Triclinic Hf4Nb3WC6 from first principles

Hf4Nb3WC6 was derived from Hf2Ta2C3 (C2/m) by replacing Ta by W, then replacing 75% of the W by Nb in an ordered pattern.

Method
The geometry is from r2SCAN (VASP, 520 eV cutoff). Values from PBEsol (VASP) and the machine-learned potential PET-OMAD-S follow a separate relaxation.

Computing times, on virtual CPUs of a shared Intel Xeon server
Method | k-points | One run
r2SCAN (VASP) | 7×7×6 | not given
r2SCAN (GPAW) | 7×7×6 | 19 min on 8 CPUs
PBEsol (VASP) | 7×7×6 | not given
PET-OMAD-S | n/a | under 1 s on 1 CPU
One run is the wall time to compute the 14-atom cell from scratch, at fixed geometry with those k-points, plus any analysis of its bands, orbitals and charges, which differs between methods.

The formation energy's elemental references include diamond-cubic C. The density of states is a broadened average over interpolated bands, and can be 20% or more from the value at the Fermi level itself.

Properties
Property | Method and value
Formation energy (eV/atom) | r2SCAN gives −0.861, PBEsol gives −0.787, PET-OMAD-S gives −0.778
Volume per atom (Å³) | r2SCAN gives 13.17, PBEsol gives 12.92, PET-OMAD-S gives 12.95
Bulk modulus (GPa) | PET-OMAD-S gives 214
Density of states within 0.4 eV of E_F (states/eV per atom) | r2SCAN gives 0.33, PBEsol gives 0.34

It has no band gap in r2SCAN, and the states at the Fermi level are mainly Nb d and Hf d.

Stability
At 0 K, PET-OMAD-S finds no imaginary vibration at the zone centre.

Structure
The crystal is triclinic (P1). Its primitive cell in POSCAR format:
Hf4Nb3WC6
1.0
5.3817 -1.6101 -0.0152
-1.2812 3.2209 5.3227
-1.2812 -3.2195 5.3219
C Hf Nb W
6 4 3 1
Direct
0.9953 0.9954 0.9972
0 0.5004 0.5008
0.5026 0.5026 0.2477
0.5036 0.0001 0.7517
0.5035 0.5031 0.7509
0.4979 0.9982 0.2498
0.7593 0.2586 0.8783
0.7589 0.7577 0.3791
0.2397 0.7407 0.1213
0.2442 0.2438 0.6205
0.2746 0.2471 0.1088
0.2768 0.7485 0.6112
0.7265 0.2522 0.3883
0.7172 0.7518 0.8941